Orthorhombic Na2SnBr4 from first principles

The starting structure is a calculated one, made by putting other elements into a structure from the Materials Project or the Crystallography Open Database and relaxing it with the learned potential PET-OMat.

Method
We optimised the atoms and lattice with plane-wave r2SCAN in our DFT code, keeping the symmetry. We then ran the hybrid HSE06 (VASP) on the result. For comparison we relaxed it with PBEsol (our DFT code).

Computing times, on virtual CPUs of a shared AMD EPYC server
Method | k-points | One run
r2SCAN (our DFT code) | 4×4×6 | 46 s on 1 CPU
PBEsol (our DFT code) | 4×4×6 | 18 s on 1 CPU
MS2 (GPAW) | 4×4×6 | not given
MS1 (VASP) | 4×4×6 | not given
HSE06 (VASP) | 2×2×4 | not given
HISS+SOC (our DFT code) | 2×2×4 | 3 min on 2 CPUs
One run is the wall time to compute the 7-atom cell from scratch, at fixed geometry with those k-points, plus any analysis of its bands, orbitals and charges, which differs between methods.

The formation energy's elemental references include the Br2 molecule.

Properties
Property | r2SCAN | HSE06 | PBEsol
Band gap (eV) | 2.96 | 3.42 | 2.52
Formation energy (eV/atom) | −1.476 | n/a | −1.342
Volume per atom (Å³) | 31.08 | n/a | 30.57
Mean static permittivity | n/a | n/a | 14.0
Bulk modulus (GPa) | n/a | n/a | 13
Harmonic-mean electron mass (m_e) | 0.567 | n/a | 0.529

In r2SCAN the gap is indirect; the valence edge is mainly Br p and Sn s; the conduction edge is mainly Sn p. LDA in the program GPAW disagrees on the volume per atom, giving 28.06 Å³. The machine-learned potential MACE-MPA-0 disagrees on the volume per atom, giving 33.44 Å³.

Stability
At 0 K, r2SCAN finds no imaginary vibration at the zone centre, though the machine-learned potential MACE-MPA-0 finds a vibration that is very soft or unstable.

Structure
The crystal is orthorhombic (Cmmm). Its primitive cell in POSCAR format:
Na2SnBr4
1.0
4.2073 -6.048 0
4.2073 6.048 0
0 0 4.2752
Na Br Sn
2 4 1
Direct
0 0.5 0
0.5 0 0
0.2511 0.2511 0
0.7489 0.7489 0
0.7466 0.2534 0.5
0.2534 0.7466 0.5
0.5 0.5 0.5

Na has 6 Br at 3.00 to 3.02 Å; Sn has 6 Br at 2.98 to 2.99 Å.